Relaxed structures: Nb2Pt

Films of Nb2Pt with (101) faces were cut to different thicknesses. Each has the bulk's composition, and bare surfaces. The in-plane lattice was held at the bulk's, and all atoms relaxed.

The (101) surface of Nb2Pt (I4/mcm), 6.0 Å film, relaxed in r2SCAN:
9
Lattice="5.2151 -0.0014 0 -1.2973 5.0511 0 0 0 17.7869" pbc="T T F"
Nb 2.201 3.899 6.739
Pt 3.23 1.408 6.801
Nb 0.586 0.654 7.415
Nb -0.657 3.295 8.498
Pt 1.929 2.454 8.893
Nb 3.386 0.158 9.289
Nb 0.519 0.706 10.372
Nb 3.261 3.077 11.048
Pt 0.592 3.454 10.986

The (101) surface of Nb2Pt (I4/mcm), 6.0 Å film, relaxed in PBEsol:
9
Lattice="5.1787 0 0 -1.2869 5.0163 0 0 0 17.7869" pbc="T T F"
Pt 3.2 1.415 6.812
Nb 2.155 3.886 6.758
Nb 0.577 0.65 7.432
Nb -0.645 3.266 8.489
Pt 1.923 2.446 8.893
Nb 3.354 0.163 9.298
Nb 0.517 0.696 10.355
Nb 3.26 3.029 11.029
Pt 0.606 3.427 10.975

The (101) surface of Nb2Pt (I4/mcm), 8.0 Å film, relaxed in r2SCAN:
12
Lattice="5.2151 -0.0014 0 -1.2973 5.0511 0 0 0 19.7898" pbc="T T F"
Nb 2.327 3.85 6.677
Pt 3.303 1.366 6.838
Nb 0.633 0.704 7.404
Nb -0.655 3.34 8.553
Pt 1.938 2.537 8.836
Nb 3.384 0.22 9.314
Nb 0.566 0.76 10.475
Pt 0.715 3.494 10.954
Nb 3.308 2.691 11.237
Nb 3.317 0.276 12.386
Pt -0.65 4.666 12.952
Nb 0.326 2.181 13.113

The (101) surface of Nb2Pt (I4/mcm), 8.0 Å film, relaxed in PBEsol:
12
Lattice="5.1787 0 0 -1.2869 5.0163 0 0 0 19.7898" pbc="T T F"
Nb 2.245 3.845 6.706
Pt 3.266 1.389 6.853
Nb 0.618 0.698 7.42
Nb -0.653 3.314 8.545
Pt 1.932 2.515 8.86
Nb 3.356 0.218 9.318
Nb 0.567 0.756 10.471
Pt 0.704 3.475 10.93
Nb 3.289 2.677 11.245
Nb 3.305 0.277 12.37
Pt -0.63 4.602 12.937
Nb 0.391 2.145 13.084

The (101) surface of Nb2Pt (I4/mcm), 10.0 Å film, relaxed in r2SCAN:
15
Lattice="5.2151 -0.0014 0 -1.2973 5.0511 0 0 0 21.7927" pbc="T T F"
Nb 2.271 3.85 6.682
Pt 3.254 1.369 6.81
Nb 0.585 0.693 7.417
Nb -0.677 3.342 8.517
Pt 1.939 2.488 8.855
Nb 3.371 0.179 9.284
Nb 0.549 0.777 10.512
Pt 0.676 3.516 10.896
Nb 3.27 2.711 11.281
Nb 3.287 0.244 12.509
Pt -0.633 4.483 12.938
Nb 0.844 2.162 13.276
Nb 3.18 2.725 14.376
Pt 4.469 0.426 14.982
Nb 1.901 0.093 15.111

The (101) surface of Nb2Pt (I4/mcm), 10.0 Å film, relaxed in PBEsol (doubtful: this method may have relaxed the cell to another structure than the given one):
15
Lattice="5.1787 0 0 -1.2869 5.0163 0 0 0 21.7927" pbc="T T F"
Pt 3.275 1.47 6.834
Nb 1.92 3.889 6.752
Nb 0.594 0.66 7.429
Nb -0.672 3.34 8.524
Pt 1.935 2.472 8.887
Nb 3.352 0.191 9.273
Nb 0.561 0.782 10.508
Pt 0.678 3.499 10.896
Nb 3.254 2.711 11.285
Nb 3.275 0.251 12.519
Pt -0.629 4.461 12.905
Nb 0.859 2.152 13.269
Nb 3.128 2.712 14.364
Pt 4.533 0.494 14.959
Nb 0.747 4.8 15.041

The (101) surface of Nb2Pt (I4/mcm), 12.0 Å film, relaxed in r2SCAN:
18
Lattice="5.2151 -0.0014 0 -1.2973 5.0511 0 0 0 23.7956" pbc="T T F"
Nb 2.285 3.891 6.677
Pt 3.274 1.408 6.803
Nb 0.61 0.734 7.402
Nb -0.652 3.372 8.505
Pt 1.964 2.528 8.848
Nb 3.39 0.216 9.288
Nb 0.572 0.781 10.478
Pt 0.702 3.507 10.903
Nb 3.3 2.746 11.261
Nb 3.272 0.244 12.535
Pt -0.641 4.536 12.893
Nb 0.785 2.211 13.318
Nb 3.183 2.775 14.507
Pt 4.608 0.462 14.947
Nb 0.712 4.67 15.291
Nb 0.747 2.258 16.394
Pt 3.298 1.582 16.992
Nb 2.991 4.15 17.119

The (101) surface of Nb2Pt (I4/mcm), 12.0 Å film, relaxed in PBEsol (doubtful: this method may have relaxed the cell to another structure than the given one):
18
Lattice="5.1787 0 0 -1.2869 5.0163 0 0 0 23.7956" pbc="T T F"
Pt 3.28 1.479 6.835
Nb 1.917 3.898 6.756
Nb 0.603 0.672 7.423
Nb -0.666 3.346 8.513
Pt 1.94 2.485 8.889
Nb 3.344 0.207 9.288
Nb 0.557 0.778 10.497
Pt 0.68 3.484 10.899
Nb 3.271 2.724 11.284
Nb 3.257 0.248 12.512
Pt -0.618 4.503 12.897
Nb 0.792 2.193 13.299
Nb 3.184 2.764 14.507
Pt 4.588 0.487 14.907
Nb 0.728 4.642 15.282
Nb 0.746 2.299 16.373
Pt 3.247 1.492 16.961
Nb 3.323 4.09 17.039
